Relaxed structures: MgHfRhGa

One point defect at a time was put into MgHfRhGa: Ga vacancy; Hf vacancy; H interstitial. The perfect cell has 32 atoms. Its lattice was held, and the atoms relaxed.

A neutral Ga vacancy in MgHfRhGa (F-43m), 32-atom cell, relaxed in r2SCAN:
{"group": "F-43m", "cell": {"a": 12.884}, "sites": [["Ga", "4b", 0, 0, 0.5], ["Ga", "24g", 0.0065, 0.25, 0.75], ["Hf", "16e", 0.116, 0.116, 0.884], ["Hf", "16e", 0.1268, 0.1268, 0.3732], ["Mg", "16e", 0.1252, 0.1252, 0.1252], ["Mg", "16e", 0.126, 0.126, 0.626], ["Rh", "4c", 0.25, 0.25, 0.25], ["Rh", "4d", 0.25, 0.25, 0.75], ["Rh", "24f", 0, 0, 0.2514]]}

A neutral Ga vacancy in MgHfRhGa (F-43m), 32-atom cell, relaxed in PBEsol:
{"group": "F-43m", "cell": {"a": 12.822}, "sites": [["Ga", "4b", 0, 0, 0.5], ["Ga", "24g", 0.0067, 0.25, 0.75], ["Hf", "16e", 0.1161, 0.1161, 0.8839], ["Hf", "16e", 0.1267, 0.1267, 0.3733], ["Mg", "16e", 0.1246, 0.1246, 0.1246], ["Mg", "16e", 0.1258, 0.1258, 0.6258], ["Rh", "4c", 0.25, 0.25, 0.25], ["Rh", "4d", 0.25, 0.25, 0.75], ["Rh", "24f", 0, 0, 0.2518]]}

A neutral Hf vacancy in MgHfRhGa (F-43m), 32-atom cell, relaxed in r2SCAN:
{"group": "F-43m", "cell": {"a": 12.884}, "sites": [["Ga", "16e", 0.1214, 0.1214, 0.3786], ["Ga", "16e", 0.1655, 0.1655, 0.8345], ["Hf", "4c", 0.25, 0.25, 0.25], ["Hf", "24f", 0, 0, 0.2373], ["Mg", "4a", 0, 0, 0], ["Mg", "4b", 0, 0, 0.5], ["Mg", "24g", 0.0067, 0.25, 0.25], ["Rh", "16e", 0.1264, 0.1264, 0.1264], ["Rh", "16e", 0.1268, 0.1268, 0.6268]]}

A neutral Hf vacancy in MgHfRhGa (F-43m), 32-atom cell, relaxed in PBEsol:
{"group": "F-43m", "cell": {"a": 12.822}, "sites": [["Ga", "16e", 0.1211, 0.1211, 0.3789], ["Ga", "16e", 0.1651, 0.1651, 0.8349], ["Hf", "4c", 0.25, 0.25, 0.25], ["Hf", "24f", 0, 0, 0.2378], ["Mg", "4a", 0, 0, 0], ["Mg", "4b", 0, 0, 0.5], ["Mg", "24g", 0.0069, 0.25, 0.25], ["Rh", "16e", 0.1264, 0.1264, 0.6264], ["Rh", "16e", 0.1265, 0.1265, 0.1265]]}

A neutral H interstitial in MgHfRhGa (F-43m), 32-atom cell, relaxed in r2SCAN:
33
Lattice="0 6.4419 6.4419 6.4419 0 6.4419 6.4419 6.4419 0" pbc="T T T"
Mg 3.216 3.22 0.025
Ga 1.344 1.61 1.635
Ga 4.827 4.828 1.635
Hf 3.204 3.193 3.217
Mg 9.657 6.443 3.244
Mg 6.448 3.251 3.275
Hf 6.423 6.399 3.288
Mg 6.423 9.698 3.281
Rh 8.062 8.044 4.837
Ga 4.827 1.611 4.852
Ga 1.698 4.832 4.856
Rh 4.721 4.831 4.856
Ga 8.131 4.831 4.856
Ga 4.827 8.052 4.86
Hf 6.423 3.263 6.424
Mg 6.448 6.412 6.436
Hf 6.461 9.695 6.434
Mg 6.422 12.849 6.431
Hf 3.204 6.47 6.494
Hf 9.657 6.468 6.492
Mg 9.656 9.638 6.492
Ga 4.827 4.835 8.076
Rh 8.062 4.812 8.068
H 3.377 8.052 8.077
Rh 5.039 8.052 8.077
Ga 7.96 8.052 8.077
Rh 11.354 8.052 8.077
Rh 8.062 11.292 8.085
Hf 6.461 6.41 9.719
Mg 9.656 6.467 9.662
Hf 9.657 9.637 9.661
Rh 8.062 8.061 11.317
Rh 11.211 11.273 11.298

A neutral H interstitial in MgHfRhGa (F-43m), 32-atom cell, relaxed in PBEsol:
33
Lattice="0 6.4108 6.4108 6.4108 0 6.4108 6.4108 6.4108 0" pbc="T T T"
Mg 3.2 3.202 0.028
Ga 1.334 1.602 1.626
Ga 4.804 4.804 1.628
Hf 3.189 3.175 3.199
Mg 9.611 6.415 3.226
Mg 6.418 3.238 3.262
Hf 6.392 6.367 3.274
Mg 6.393 9.654 3.267
Ga 4.804 1.603 4.828
Ga 1.697 4.808 4.832
Rh 4.697 4.808 4.832
Ga 8.098 4.808 4.832
Ga 4.804 8.014 4.837
Rh 8.022 8.005 4.815
Hf 6.392 3.25 6.391
Mg 6.418 6.378 6.402
Hf 6.431 9.651 6.401
Mg 6.392 12.783 6.397
Hf 3.189 6.441 6.465
Hf 9.611 6.438 6.462
Mg 9.61 9.589 6.463
Ga 4.804 4.812 8.038
Rh 8.021 4.791 8.03
H 3.347 8.014 8.038
Rh 5.016 8.014 8.037
Ga 7.918 8.013 8.037
Rh 11.301 8.013 8.037
Rh 8.021 11.237 8.046
Mg 9.61 6.439 9.613
Hf 9.611 9.589 9.613
Hf 6.431 6.377 9.675
Rh 11.152 11.219 11.243
Rh 8.021 8.022 11.261
